Relaxed structures: MgCu4Sn

In MgCu4Sn, every Cu atom was replaced by Mn, Ag or Au. Each began in the structure of MgCu4Sn, and the atoms and the lattice relaxed within its symmetry.

MgCu4Sn (F-43m), relaxed in OFR2 (VASP):
{"group": "F-43m", "cell": {"a": 6.96}, "sites": [["Cu", "16e", 0.1255, 0.1255, 0.3745], ["Mg", "4a", 0, 0, 0], ["Sn", "4d", 0.25, 0.25, 0.75]]}

MgCu4Sn (F-43m), relaxed in HISS+SOC (our DFT code):
{"group": "F-43m", "cell": {"a": 7.042}, "sites": [["Cu", "16e", 0.1256, 0.1256, 0.6256], ["Mg", "4a", 0, 0, 0], ["Sn", "4c", 0.25, 0.25, 0.25]]}

MgMn4Sn (F-43m), relaxed in PBEsol (our DFT code):
{"group": "F-43m", "cell": {"a": 6.776}, "sites": [["Mg", "4a", 0, 0, 0], ["Mn", "16e", 0.125, 0.125, 0.625], ["Sn", "4c", 0.25, 0.25, 0.25]]}

MgMn4Sn (F-43m), relaxed in LDA (VASP):
{"group": "F-43m", "cell": {"a": 6.712}, "sites": [["Mg", "4a", 0, 0, 0], ["Mn", "16e", 0.125, 0.125, 0.625], ["Sn", "4c", 0.25, 0.25, 0.25]]}

MgMn4Sn (F-43m), relaxed in OFR2 (VASP):
{"group": "F-43m", "cell": {"a": 6.776}, "sites": [["Mg", "4a", 0, 0, 0], ["Mn", "16e", 0.1251, 0.1251, 0.6251], ["Sn", "4c", 0.25, 0.25, 0.25]]}

MgMn4Sn (F-43m), relaxed in HISS+SOC (our DFT code):
{"group": "F-43m", "cell": {"a": 6.85}, "sites": [["Mg", "4a", 0, 0, 0], ["Mn", "16e", 0.1248, 0.1248, 0.6248], ["Sn", "4c", 0.25, 0.25, 0.25]]}

MgMn4Sn (F-43m), relaxed in HSE06 (our DFT code):
{"group": "F-43m", "cell": {"a": 6.778}, "sites": [["Mg", "4a", 0, 0, 0], ["Mn", "16e", 0.1259, 0.1259, 0.3741], ["Sn", "4d", 0.25, 0.25, 0.75]]}

MgAg4Sn (F-43m), unstable to distortion according to a learned potential, relaxed in r2SCAN (our DFT code):
{"group": "F-43m", "cell": {"a": 7.771}, "sites": [["Ag", "16e", 0.1254, 0.1254, 0.6254], ["Mg", "4a", 0, 0, 0], ["Sn", "4c", 0.25, 0.25, 0.25]]}

MgAg4Sn (F-43m), unstable to distortion according to a learned potential, relaxed in LDA (VASP):
{"group": "F-43m", "cell": {"a": 7.61}, "sites": [["Ag", "16e", 0.1253, 0.1253, 0.6253], ["Mg", "4a", 0, 0, 0], ["Sn", "4c", 0.25, 0.25, 0.25]]}

MgAg4Sn (F-43m), unstable to distortion according to a learned potential, relaxed in OFR2 (VASP):
{"group": "F-43m", "cell": {"a": 7.706}, "sites": [["Ag", "16e", 0.1253, 0.1253, 0.3747], ["Mg", "4a", 0, 0, 0], ["Sn", "4d", 0.25, 0.25, 0.75]]}

MgAg4Sn (F-43m), unstable to distortion according to a learned potential, relaxed in HISS+SOC (our DFT code):
{"group": "F-43m", "cell": {"a": 7.806}, "sites": [["Ag", "16e", 0.1254, 0.1254, 0.6254], ["Mg", "4a", 0, 0, 0], ["Sn", "4c", 0.25, 0.25, 0.25]]}

MgAg4Sn (F-43m), unstable to distortion according to a learned potential, relaxed in HSE06 (our DFT code):
{"group": "F-43m", "cell": {"a": 7.814}, "sites": [["Ag", "16e", 0.1254, 0.1254, 0.6254], ["Mg", "4a", 0, 0, 0], ["Sn", "4c", 0.25, 0.25, 0.25]]}

MgAu4Sn (F-43m), unstable to distortion according to a learned potential, relaxed in r2SCAN (our DFT code):
{"group": "F-43m", "cell": {"a": 7.809}, "sites": [["Au", "16e", 0.1253, 0.1253, 0.3747], ["Mg", "4a", 0, 0, 0], ["Sn", "4d", 0.25, 0.25, 0.75]]}

MgAu4Sn (F-43m), unstable to distortion according to a learned potential, relaxed in PBEsol (our DFT code):
{"group": "F-43m", "cell": {"a": 7.756}, "sites": [["Au", "16e", 0.1253, 0.1253, 0.3747], ["Mg", "4a", 0, 0, 0], ["Sn", "4d", 0.25, 0.25, 0.75]]}

MgAu4Sn (F-43m), unstable to distortion according to a learned potential, relaxed in LDA (VASP):
{"group": "F-43m", "cell": {"a": 7.697}, "sites": [["Au", "16e", 0.1253, 0.1253, 0.6253], ["Mg", "4a", 0, 0, 0], ["Sn", "4c", 0.25, 0.25, 0.25]]}

MgAu4Sn (F-43m), unstable to distortion according to a learned potential, relaxed in OFR2 (VASP):
{"group": "F-43m", "cell": {"a": 7.76}, "sites": [["Au", "16e", 0.1253, 0.1253, 0.3747], ["Mg", "4a", 0, 0, 0], ["Sn", "4d", 0.25, 0.25, 0.75]]}

MgAu4Sn (F-43m), unstable to distortion according to a learned potential, relaxed in HISS+SOC (our DFT code):
{"group": "F-43m", "cell": {"a": 7.778}, "sites": [["Au", "16e", 0.1253, 0.1253, 0.6253], ["Mg", "4a", 0, 0, 0], ["Sn", "4c", 0.25, 0.25, 0.25]]}

MgAu4Sn (F-43m), unstable to distortion according to a learned potential, relaxed in HSE06 (our DFT code):
{"group": "F-43m", "cell": {"a": 7.816}, "sites": [["Au", "16e", 0.1253, 0.1253, 0.6253], ["Mg", "4a", 0, 0, 0], ["Sn", "4c", 0.25, 0.25, 0.25]]}

MgAg4Sn (F-43m), held on the lattice of MgCu4Sn, relaxed in r2SCAN (our DFT code):
{"group": "F-43m", "cell": {"a": 6.989}, "sites": [["Ag", "16e", 0.1252, 0.1252, 0.3748], ["Mg", "4a", 0, 0, 0], ["Sn", "4d", 0.25, 0.25, 0.75]]}

MgAg4Sn (F-43m), held on the lattice of MgCu4Sn, relaxed in PBEsol (our DFT code):
{"group": "F-43m", "cell": {"a": 6.965}, "sites": [["Ag", "16e", 0.1252, 0.1252, 0.3748], ["Mg", "4a", 0, 0, 0], ["Sn", "4d", 0.25, 0.25, 0.75]]}

MgAg4Sn (F-43m), held on the lattice of MgCu4Sn, relaxed in LDA (VASP):
{"group": "F-43m", "cell": {"a": 6.891}, "sites": [["Ag", "16e", 0.1252, 0.1252, 0.3748], ["Mg", "4a", 0, 0, 0], ["Sn", "4d", 0.25, 0.25, 0.75]]}

MgAg4Sn (F-43m), held on the lattice of MgCu4Sn, relaxed in OFR2 (VASP):
{"group": "F-43m", "cell": {"a": 6.96}, "sites": [["Ag", "16e", 0.1252, 0.1252, 0.6252], ["Mg", "4a", 0, 0, 0], ["Sn", "4c", 0.25, 0.25, 0.25]]}

MgAg4Sn (F-43m), held on the lattice of MgCu4Sn, relaxed in HISS+SOC (our DFT code):
{"group": "F-43m", "cell": {"a": 7.042}, "sites": [["Ag", "16e", 0.1252, 0.1252, 0.6252], ["Mg", "4a", 0, 0, 0], ["Sn", "4c", 0.25, 0.25, 0.25]]}

MgAg4Sn (F-43m), held on the lattice of MgCu4Sn, relaxed in HSE06 (our DFT code):
{"group": "F-43m", "cell": {"a": 7.061}, "sites": [["Ag", "16e", 0.1252, 0.1252, 0.3748], ["Mg", "4a", 0, 0, 0], ["Sn", "4d", 0.25, 0.25, 0.75]]}
